Relaxed structures: In2GeSiO7

Biaxial strain was applied to In2GeSiO7 in the (001) plane. Positive strain is tensile. Indices refer to the conventional cell of the ordered crystal (Cm). The atoms and the rest of the lattice relaxed, so that the only stress is the imposed one.

In2GeSiO7 (Cm), +1.2% biaxial strain in the (001) plane, relaxed in PBEsol (VASP):
{"group": "Cm", "cell": {"a": 6.68, "b": 8.875, "c": 4.8, "beta": 102.68}, "sites": [["Ge", "2a", 0.2308, 0, 0.4032], ["In", "4b", 0.0027, 0.308, 0.9997], ["O", "2a", 0.0907, 0.5, 0.2987], ["O", "2a", 0.3909, 0, 0.7446], ["O", "2a", 0.4851, 0.5, 0.4728], ["O", "4b", 0.2422, 0.1678, 0.2117], ["O", "4b", 0.2682, 0.3464, 0.7836], ["Si", "2a", 0.2763, 0.5, 0.5908]]}

In2GeSiO7 (Cm), +2.4% biaxial strain in the (001) plane, relaxed in PBEsol (VASP):
{"group": "Cm", "cell": {"a": 6.759, "b": 8.98, "c": 4.75, "beta": 103.3}, "sites": [["Ge", "2a", 0.2747, 0.5, 0.5996], ["In", "4b", 0.4979, 0.1909, 0.0006], ["O", "2a", 0.0131, 0, 0.518], ["O", "2a", 0.1062, 0.5, 0.2591], ["O", "2a", 0.4053, 0, 0.7044], ["O", "4b", 0.2307, 0.1527, 0.2135], ["O", "4b", 0.2608, 0.3345, 0.7926], ["Si", "2a", 0.2221, 0, 0.4057]]}

In2GeSiO7 (Cm), +3.6% biaxial strain in the (001) plane, relaxed in PBEsol (VASP):
{"group": "Cm", "cell": {"a": 6.838, "b": 9.086, "c": 4.698, "beta": 103.86}, "sites": [["Ge", "2a", 0.2795, 0.5, 0.6027], ["In", "4b", 0.4983, 0.19, 0.0008], ["O", "2a", 0.0117, 0, 0.5113], ["O", "2a", 0.1049, 0.5, 0.2619], ["O", "2a", 0.4022, 0, 0.7062], ["O", "4b", 0.229, 0.1518, 0.2104], ["O", "4b", 0.2636, 0.3362, 0.7966], ["Si", "2a", 0.22, 0, 0.4025]]}

In2GeSiO7 (Cm), +3.6% biaxial strain in the (001) plane, other dimensions held, relaxed in PBEsol (VASP):
{"group": "Cm", "cell": {"a": 6.838, "b": 9.086, "c": 4.856, "beta": 102.42}, "sites": [["Ge", "2a", 0.2757, 0.5, 0.5973], ["In", "4b", 0.4979, 0.1895, 0.0008], ["O", "2a", 0.0108, 0, 0.5093], ["O", "2a", 0.1068, 0.5, 0.2642], ["O", "2a", 0.3995, 0, 0.7029], ["O", "4b", 0.2313, 0.1517, 0.2135], ["O", "4b", 0.2633, 0.3371, 0.7963], ["Si", "2a", 0.2223, 0, 0.4053]]}
